Relaxed structures: VNbO4

A uniaxial stress strained VNbO4 along [100]. Positive strain is tensile. Indices refer to the conventional cell of the ordered crystal (Cmmm). On the tetragonal axes of the simpler crystal in which V and Nb aren't told apart, [100] is of the type <110>. The atoms and the rest of the lattice relaxed, so that the only stress is the imposed one.

VNbO4 (Cmmm), -1.5% uniaxial strain along [100], spin-polarized, relaxed in PBEsol (VASP):
{"group": "Cmmm", "cell": {"a": 6.469, "b": 6.648, "c": 2.979}, "sites": [["Nb", "2a", 0, 0, 0], ["O", "4g", 0.1953, 0.5, 0], ["O", "4j", 0, 0.2023, 0.5], ["V", "2c", 0, 0.5, 0.5]]}

VNbO4 (Cmmm), -3% uniaxial strain along [100], spin-polarized, relaxed in PBEsol (VASP):
{"group": "Cmmm", "cell": {"a": 6.371, "b": 6.623, "c": 3.017}, "sites": [["Nb", "2a", 0, 0, 0], ["O", "4g", 0.193, 0.5, 0], ["O", "4j", 0, 0.2009, 0.5], ["V", "2c", 0, 0.5, 0.5]]}

VNbO4 (Cmmm), -4.5% uniaxial strain along [100], spin-polarized, relaxed in PBEsol (VASP):
{"group": "Cmmm", "cell": {"a": 6.272, "b": 6.6, "c": 3.052}, "sites": [["Nb", "2a", 0, 0, 0], ["O", "4g", 0.1907, 0.5, 0], ["O", "4j", 0, 0.1997, 0.5], ["V", "2c", 0, 0.5, 0.5]]}

VNbO4 (Cmmm), -4.5% uniaxial strain along [100], other dimensions held, spin-polarized, relaxed in PBEsol (VASP):
{"group": "Cmmm", "cell": {"a": 6.272, "b": 6.659, "c": 2.955}, "sites": [["Nb", "2a", 0, 0, 0], ["O", "4g", 0.1925, 0.5, 0], ["O", "4j", 0, 0.2042, 0.5], ["V", "2c", 0, 0.5, 0.5]]}
